Relaxed structures: TiS

In TiS, every Ti atom was replaced by Zr, Sn or Hf. Each began in the structure of TiS, and the atoms and the lattice relaxed within its symmetry.

TiS (I41md), relaxed in PBEsol (our DFT code):
{"group": "I4_1md", "cell": {"a": 3.195, "c": 11.19}, "sites": [["S", "4a", 0, 0, 0.584], ["Ti", "4a", 0, 0, 0]]}

TiS (I41md), relaxed in LDA (VASP):
{"group": "I4_1md", "cell": {"a": 3.174, "c": 11.112}, "sites": [["S", "4a", 0, 0, 0.584], ["Ti", "4a", 0, 0, 0]]}

TiS (I41md), relaxed in MS1 (VASP):
{"group": "I4_1md", "cell": {"a": 3.237, "c": 11.368}, "sites": [["S", "4a", 0, 0, 0.5839], ["Ti", "4a", 0, 0, 0.0001]]}

TiS (I41md), relaxed in B3PW91 (VASP):
{"group": "I4_1md", "cell": {"a": 3.212, "c": 11.288}, "sites": [["S", "4a", 0, 0, 0.5839], ["Ti", "4a", 0, 0, 0.0001]]}

TiS (I41md), relaxed in BLYP (SIESTA):
{"group": "I4_1md", "cell": {"a": 3.302, "c": 11.645}, "sites": [["S", "4a", 0, 0, 0.584], ["Ti", "4a", 0, 0, 0]]}

ZrS (I41md), relaxed in PBEsol (our DFT code):
{"group": "I4_1md", "cell": {"a": 3.405, "c": 11.914}, "sites": [["S", "4a", 0, 0, 0.5837], ["Zr", "4a", 0, 0, 0.0003]]}

ZrS (I41md), relaxed in MS1 (VASP):
{"group": "I4_1md", "cell": {"a": 3.444, "c": 12.06}, "sites": [["S", "4a", 0, 0, 0.5837], ["Zr", "4a", 0, 0, 0.0003]]}

ZrS (I41md), relaxed in BLYP (SIESTA):
{"group": "I4_1md", "cell": {"a": 3.508, "c": 12.297}, "sites": [["S", "4a", 0, 0, 0.5836], ["Zr", "4a", 0, 0, 0.0004]]}

SnS (I41md), unstable to distortion according to a learned potential, relaxed in PBEsol (our DFT code):
{"group": "I4_1md", "cell": {"a": 3.709, "c": 13.859}, "sites": [["S", "4a", 0, 0, 0.5832], ["Sn", "4a", 0, 0, 0.0008]]}

SnS (I41md), unstable to distortion according to a learned potential, relaxed in MS1 (VASP):
{"group": "I4_1md", "cell": {"a": 3.715, "c": 14.825}, "sites": [["S", "4a", 0, 0, 0.5807], ["Sn", "4a", 0, 0, 0.0033]]}

SnS (I41md), unstable to distortion according to a learned potential, relaxed in BLYP (SIESTA):
{"group": "I4_1md", "cell": {"a": 3.86, "c": 15.348}, "sites": [["S", "4a", 0, 0, 0.58], ["Sn", "4a", 0, 0, 0.004]]}

HfS (I41md), relaxed in PBEsol (our DFT code):
{"group": "I4_1md", "cell": {"a": 3.367, "c": 11.735}, "sites": [["Hf", "4a", 0, 0, 0.0003], ["S", "4a", 0, 0, 0.5837]]}

HfS (I41md), relaxed in B3PW91 (VASP):
{"group": "I4_1md", "cell": {"a": 3.385, "c": 11.813}, "sites": [["Hf", "4a", 0, 0, 0.0003], ["S", "4a", 0, 0, 0.5837]]}

HfS (I41md), relaxed in HSE06 (our DFT code):
{"group": "I4_1md", "cell": {"a": 3.392, "c": 11.824}, "sites": [["Hf", "4a", 0, 0, 0.0003], ["S", "4a", 0, 0, 0.5837]]}

HfS (I41md), relaxed in BLYP (SIESTA):
{"group": "I4_1md", "cell": {"a": 3.459, "c": 12.086}, "sites": [["Hf", "4a", 0, 0, 0.0004], ["S", "4a", 0, 0, 0.5836]]}

HfS (I41md), held on the lattice of TiS, relaxed in PBEsol (our DFT code):
{"group": "I4_1md", "cell": {"a": 3.196, "c": 11.187}, "sites": [["Hf", "4a", 0, 0, 0], ["S", "4a", 0, 0, 0.584]]}

HfS (I41md), held on the lattice of TiS, relaxed in r2SCAN (our DFT code):
{"group": "I4_1md", "cell": {"a": 3.23, "c": 11.351}, "sites": [["Hf", "4a", 0, 0, 0.9999], ["S", "4a", 0, 0, 0.5841]]}

HfS (I41md), held on the lattice of TiS, relaxed in MS1 (VASP):
{"group": "I4_1md", "cell": {"a": 3.237, "c": 11.371}, "sites": [["Hf", "4a", 0, 0, 0], ["S", "4a", 0, 0, 0.584]]}

HfS (I41md), held on the lattice of TiS, relaxed in HSE06 (our DFT code):
{"group": "I4_1md", "cell": {"a": 3.205, "c": 11.263}, "sites": [["Hf", "4a", 0, 0, 0.9999], ["S", "4a", 0, 0, 0.5841]]}

HfS (I41md), held on the lattice of TiS, relaxed in BLYP (SIESTA):
{"group": "I4_1md", "cell": {"a": 3.302, "c": 11.644}, "sites": [["Hf", "4a", 0, 0, 0], ["S", "4a", 0, 0, 0.584]]}
